Relaxed structures: C15H26O3S

Hydrostatic pressure was applied to C15H26O3S. The atoms and the lattice relaxed at each pressure.

C15H26O3S (P1), relaxed in rVV10:
45
Lattice="5.1222 0.0113 -0.0093 2.5652 5.7734 0.0201 0.3246 0.6808 12.3105" pbc="T T T"
O 3.275 1.087 0.434
H 3.867 4.992 0.365
H 5.208 2.186 0.784
H 3.339 0.236 0.941
C 1.086 1.87 1.129
S 1.884 3.406 1.858
O 5.921 4.525 1.892
H 1.66 0.234 2.52
C 1.048 1.143 2.497
H 5.143 0.9 2.778
H 4.732 3.814 3.189
C 1.652 2.275 3.359
H 2.665 2.076 3.73
O 4.588 3.205 3.952
H 6.64 4.937 4.247
C 5.914 2.901 4.463
C 6.562 4.181 5.042
H 5.235 0.966 5.159
H 2.47 3.932 5.364
C 5.728 1.855 5.579
H 1.606 1.529 5.928
H 4.762 5.054 5.864
C 5.753 4.735 6.224
H 3.899 2.616 6.463
H 6.25 5.632 6.623
C 4.935 2.405 6.774
C 5.579 3.683 7.327
H 4.876 1.635 7.558
H 6.568 3.435 7.749
H 4.978 4.087 8.154
H 3.012 0.634 8.616
H 1.419 1.24 9.083
H 3.067 3.11 9.099
C 2.441 1.051 9.458
C 3.063 2.377 9.919
H 4.115 2.211 10.202
H 4.464 4.884 10.308
C 4.943 5.818 10.636
H 6.391 3.208 10.811
H 5.968 5.555 10.942
C 2.3 2.95 11.121
H 2.77 3.884 11.466
H 0.564 0.802 11.56
C 4.185 6.393 11.843
C 2.234 1.956 12.295

C15H26O3S (P1), at 0.5 GPa, relaxed in rVV10:
45
Lattice="5.05 0.0081 -0.0233 2.5254 5.7176 0.0223 0.2853 0.6944 12.1972" pbc="T T T"
O 3.241 1.078 0.411
H 3.798 4.921 0.355
H 5.113 2.184 0.758
H 3.311 0.23 0.923
C 1.059 1.854 1.114
S 1.882 3.37 1.848
O 5.857 4.496 1.877
H 1.613 0.203 2.495
C 1.012 1.12 2.477
H 5.032 0.885 2.743
H 4.661 3.791 3.146
C 1.635 2.238 3.342
H 2.644 2.024 3.716
O 4.508 3.185 3.91
H 6.569 4.904 4.199
C 5.831 2.876 4.426
C 6.481 4.156 4.999
H 5.145 0.947 5.129
H 2.456 3.908 5.346
C 5.635 1.838 5.547
H 4.673 5.04 5.794
H 1.582 1.517 5.92
C 5.659 4.72 6.166
H 3.798 2.607 6.41
H 6.155 5.617 6.564
C 4.832 2.397 6.729
C 5.471 3.68 7.276
H 4.767 1.635 7.52
H 6.455 3.432 7.708
H 4.864 4.092 8.095
H 2.942 0.63 8.491
H 1.35 1.237 8.96
H 3.005 3.105 8.973
C 2.372 1.048 9.333
C 2.991 2.374 9.794
H 4.04 2.206 10.086
H 4.36 4.825 10.186
C 4.837 5.76 10.513
H 6.238 3.193 10.658
H 5.861 5.499 10.822
C 2.218 2.945 10.989
H 2.681 3.883 11.334
H 0.494 0.795 11.432
C 4.075 6.332 11.718
C 2.159 1.954 12.164

C15H26O3S (P1), at 1.5 GPa, relaxed in rVV10:
45
Lattice="5.1267 -0.0882 -0.2354 2.4538 5.5738 0.0119 -0.2544 0.8906 11.5047" pbc="T T T"
O 3.307 1.101 0.297
H 3.813 4.703 0.357
H 5.233 1.97 0.537
H 3.467 0.229 0.742
C 1.121 1.758 1.067
O 5.98 4.314 1.511
S 1.926 3.283 1.773
C 1.134 1.028 2.433
H 1.839 0.19 2.458
H 5.262 0.58 2.475
H 4.695 3.557 2.59
C 1.622 2.209 3.301
O 4.495 2.969 3.358
H 2.6 2.059 3.767
H 6.535 4.79 3.763
C 5.759 2.769 4.036
C 6.279 4.117 4.591
H 5.125 0.859 4.845
H 4.33 4.987 4.883
C 5.476 1.83 5.219
H 2.079 4.024 5.394
C 5.22 4.764 5.489
H 3.47 2.475 5.687
H 5.592 5.723 5.871
H 1.299 1.734 5.979
C 4.449 2.436 6.185
C 4.834 3.845 6.655
H 4.326 1.772 7.052
H 4.001 4.286 7.223
H 5.683 3.777 7.354
H 2.617 0.645 7.856
H 0.956 1.126 8.205
H 2.407 3.135 8.171
C 1.968 1.055 8.639
C 2.452 2.456 9.035
H 3.509 2.405 9.341
H 3.962 4.706 9.557
H 5.708 3.074 9.651
C 4.378 5.679 9.852
C 1.629 3.025 10.195
H 5.401 5.485 10.208
H 2.012 4.013 10.492
H 0.054 0.842 10.683
C 3.559 6.275 11.002
C 1.663 2.078 11.405

C15H26O3S (P1), at 1.5 GPa, relaxed in r2SCAN+D3(BJ):
45
Lattice="5.155 -0.0907 -0.1589 2.4659 5.5129 0.0575 -0.0863 0.9005 11.4646" pbc="T T T"
O 3.401 1.069 0.252
H 4.011 4.605 0.454
H 3.581 0.224 0.71
H 5.392 1.88 0.753
C 1.266 1.698 1.156
O 6.18 4.251 1.582
S 2.05 3.218 1.822
H 2.144 0.226 2.523
C 1.358 0.977 2.511
H 4.839 3.483 2.629
H 0.415 0.517 2.803
C 1.747 2.201 3.358
O 4.634 2.891 3.374
H 6.579 4.752 3.821
H 2.698 2.111 3.872
C 5.851 2.736 4.102
C 6.325 4.09 4.648
H 5.212 0.847 4.911
H 4.367 4.91 4.896
C 5.545 1.817 5.281
H 2.083 4.025 5.391
C 5.248 4.723 5.513
H 3.54 2.468 5.679
H 5.591 5.692 5.875
H 1.318 1.74 5.992
C 4.495 2.422 6.206
C 4.869 3.821 6.679
H 4.343 1.764 7.062
H 4.038 4.257 7.236
H 5.708 3.76 7.379
H 2.504 0.719 7.766
H 2.409 3.175 8.18
H 0.915 1.202 8.336
C 1.967 1.107 8.631
C 2.509 2.477 9.013
H 3.578 2.395 9.231
H 4.12 4.676 9.584
H 5.886 3.069 9.868
C 4.536 5.648 9.853
H 5.588 5.481 10.095
C 1.793 3.017 10.241
H 2.201 3.989 10.531
H 2.754 6.318 10.881
C 3.824 6.196 11.081
C 1.921 2.051 11.415
